Relaxed structures: KScZr2O6

In KScZr2O6, every Sc atom was replaced by Al, Ti or La. Each began in the structure of KScZr2O6, and the atoms and the lattice relaxed within its symmetry.

KAlZr2O6 (P4/mmm), held on the lattice of KScZr2O6, relaxed in PBEsol (VASP):
{"group": "P4/mmm", "cell": {"a": 4.037, "c": 8.2}, "sites": [["Al", "1a", 0, 0, 0], ["K", "1b", 0, 0, 0.5], ["O", "1c", 0.5, 0.5, 0], ["O", "1d", 0.5, 0.5, 0.5], ["O", "4i", 0, 0.5, 0.194], ["Zr", "2h", 0.5, 0.5, 0.2413]]}
